Relaxed structures: Mo2S3Te

One point defect at a time was put into Mo2S3Te: S vacancy (site 3 of 3); Mo-on-Te antisite. The perfect cell has 24 atoms. Its lattice was held, and the atoms relaxed.

Mo2S3Te (Pmc21), relaxed in rVV10:
{"group": "Pmc2_1", "cell": {"a": 3.309, "b": 5.69, "c": 13.152}, "sites": [["Mo", "2a", 0, 0.3232, 0.2443], ["Mo", "2b", 0.5, 0.1652, 0.7443], ["S", "2a", 0, 0.3373, 0.6301], ["S", "2b", 0.5, 0.1627, 0.3622], ["S", "2b", 0.5, 0.1629, 0.1252], ["Te", "2a", 0, 0.3386, 0.8939]]}

A neutral S vacancy (site 3 of 3) in Mo2S3Te (Pmc21), 24-atom cell, relaxed in r2SCAN+rVV10:
23
Lattice="-3.2613 5.6156 0 -3.2613 -5.6156 0 3.2613 0 13.1476" pbc="T T T"
S -3.261 -1.885 1.737
S -4.892 0.927 1.674
S -1.631 0.926 1.672
S -3.262 3.731 1.737
Mo -3.262 -3.79 3.219
Mo -4.892 -0.917 3.221
Mo -1.631 -0.916 3.22
Mo -3.261 1.826 3.219
S -1.631 -4.692 4.75
S -1.631 0.924 4.75
Te -3.26 -1.891 5.152
Te -0.001 -1.891 5.152
S -1.631 4.656 8.237
S -1.631 -0.933 8.252
S -3.223 1.893 8.306
S -0.038 1.893 8.306
Mo -0.019 -1.807 9.771
Mo -1.631 0.868 9.791
Mo 1.631 0.931 9.774
Mo 0.019 3.809 9.771
S 1.631 -0.908 11.291
Te -0.009 -3.727 11.716
Te 0.009 1.888 11.716

A neutral S vacancy (site 3 of 3) in Mo2S3Te (Pmc21), 24-atom cell, relaxed in rVV10:
23
Lattice="-3.3088 5.6901 0 -3.3088 -5.6901 0 3.3088 0 13.1518" pbc="T T T"
S -4.963 0.933 1.649
S -1.654 0.932 1.647
S -3.308 -1.914 1.713
S -3.309 3.776 1.713
Mo -3.309 -3.846 3.214
Mo -4.963 -0.935 3.215
Mo -1.654 -0.934 3.214
Mo -3.308 1.844 3.214
S -1.654 -4.759 4.766
S -1.654 0.931 4.766
Te -3.308 -1.921 5.182
Te -0.001 -1.921 5.182
S -1.654 -0.94 8.237
S -1.654 4.726 8.222
S -3.271 1.923 8.294
S -0.038 1.923 8.294
Mo -0.02 -1.823 9.777
Mo -1.654 0.882 9.798
Mo 1.654 0.949 9.779
Mo 0.02 3.867 9.777
S 1.654 -0.914 11.318
Te -0.008 -3.77 11.755
Te 0.008 1.92 11.755

A neutral Mo-on-Te antisite in Mo2S3Te (Pmc21), 24-atom cell, spin-polarized, relaxed in r2SCAN+rVV10:
24
Lattice="-3.2613 5.6156 0 -3.2613 -5.6156 0 3.2613 0 13.1476" pbc="T T T"
S -3.261 -1.87 1.767
S -4.914 0.96 1.75
S -1.609 0.96 1.75
S -3.261 3.716 1.801
Mo -3.261 -3.712 3.314
Mo -4.859 -0.918 3.264
Mo -1.664 -0.918 3.264
Mo -3.261 1.81 3.282
S -1.61 -4.693 4.835
S -1.651 0.923 4.835
Te 0 -1.942 5.219
Mo -3.261 -1.595 5.264
S -1.66 -0.962 8.16
S -3.261 1.849 8.229
S 0 1.868 8.224
S -1.601 4.654 8.16
Mo 0 -1.859 9.698
Mo -1.63 0.89 9.711
Mo 1.63 0.89 9.711
Mo 0 3.754 9.733
S -1.622 -0.953 11.241
S 1.622 -0.953 11.241
Te 0 -3.749 11.651
Te 0 1.853 11.667

A neutral Mo-on-Te antisite in Mo2S3Te (Pmc21), 24-atom cell, spin-polarized, relaxed in rVV10:
24
Lattice="-3.3088 5.6901 0 -3.3088 -5.6901 0 3.3088 0 13.1518" pbc="T T T"
S -3.309 -1.974 1.731
S -4.952 0.863 1.708
S -1.666 0.863 1.708
S -3.309 3.711 1.796
Mo -3.309 -3.87 3.25
Mo -4.913 -1.029 3.283
Mo -1.705 -1.029 3.283
Mo -3.309 1.775 3.276
S -1.644 -4.812 4.832
S -1.665 0.878 4.832
Mo -3.309 -2.057 5.248
Te 0 -2.019 5.272
S -1.672 -0.867 8.155
S -3.309 1.979 8.232
S 0 2.022 8.2
S -1.637 4.823 8.155
Mo 0 -1.777 9.72
Mo -1.65 1.01 9.717
Mo 1.65 1.01 9.717
Mo 0 3.922 9.744
S -1.645 -0.854 11.277
S 1.645 -0.854 11.277
Te 0 -3.704 11.7
Te 0 1.99 11.709
